Trigonal Fe23B3C3 from first principles

The starting structure is Materials Project mp-1224758.

Method
VASP relaxed the atoms and the lattice in PBE, with PBE PAW potentials (B, C, Fe_pv), a 520 eV cutoff, Gaussian smearing of 0.1 eV and 5×5×5 k-points along the computed cell's own vectors. The spins are collinear and spin–orbit coupling is left out, so no moment has an orbital part. An atom's moment is the part within a sphere round it, so the atoms' moments needn't add up to the cell's. In a test, such moments on V to Ni lay typically 0.2 to 0.4 μB from measured ordered moments.

Computing times, on virtual CPUs of a shared server
Method | k-points | Work | Runs | Total CPU time
PBE (VASP) | 5×5×5 | 1 cell of 29 atoms, relaxed | 3 | 4.7 h
A total includes any relaxation, mostly from another method's geometry, and further runs for band edges, spin states, other properties or references, whose cells and meshes can differ.

The PBE formation energy is against the pure elements, each relaxed by the same method, and has no fitted corrections. In a test on known compounds, such values lay typically 0.05 eV per atom from measured enthalpies, and over 0.18 in one case of ten. It doesn't show whether the crystal is stable against other compounds.

Structure
The crystal is trigonal (R3m). Its 29-atom cell in extended XYZ format, in Å:
29
Lattice="3.7209 2.1483 6.0786 -3.7209 2.1483 6.0786 0 -4.2966 6.0786" pbc="T T T"
B 1.678 0.969 7.732
B 0 -1.937 7.732
B -1.678 0.969 7.732
C -1.645 -0.95 10.444
C 0 1.899 10.444
C 1.645 -0.95 10.444
Fe 1.291 0.746 2.115
Fe 0 -1.491 2.115
Fe -1.291 0.746 2.115
Fe 1.25 2.089 12.137
Fe -1.184 -2.127 12.137
Fe -2.472 1.427 4.052
Fe 2.434 0.038 12.137
Fe 0 -2.854 4.052
Fe -2.434 0.038 12.137
Fe 2.472 1.427 4.052
Fe 1.184 -2.127 12.137
Fe -1.25 2.089 12.137
Fe 0 0 6.935
Fe -1.731 0.999 9.837
Fe 0 -1.999 9.837
Fe 1.731 0.999 9.837
Fe 0 0 11.212
Fe 1.762 -1.018 8.415
Fe 0 2.035 8.415
Fe -1.762 -1.018 8.415
Fe 0 0 0.124
Fe 0 0 4.533
Fe 0 0 13.652

Spin moments in μB, in the same order of atoms:
PBE: −0.16 −0.16 −0.16 −0.13 −0.13 −0.13 2.24 2.24 2.24 2.20 2.20 2.16 2.20 2.16 2.20 2.16 2.20 2.20 1.98 1.82 1.82 1.82 1.75 1.90 1.90 1.90 2.60 2.76 2.76

Results
Property | Method and value
Net spin moment of the 29-atom cell | PBE gives 47.80 μB
Formation energy | PBE gives −0.066 eV/atom
Volume | PBE gives 10.05 Å³ per atom

In PBE the state given has parallel spins, and no gap or one of under 0.1 eV. Its spins started with sizes of 3 μB on Fe. The crystal was relaxed from a start with parallel spins. No other order was tried, so the true one is left open. The relaxation kept the symmetry of the atoms and their starting spins. Any distortions of under 0.02 Å were then averaged out.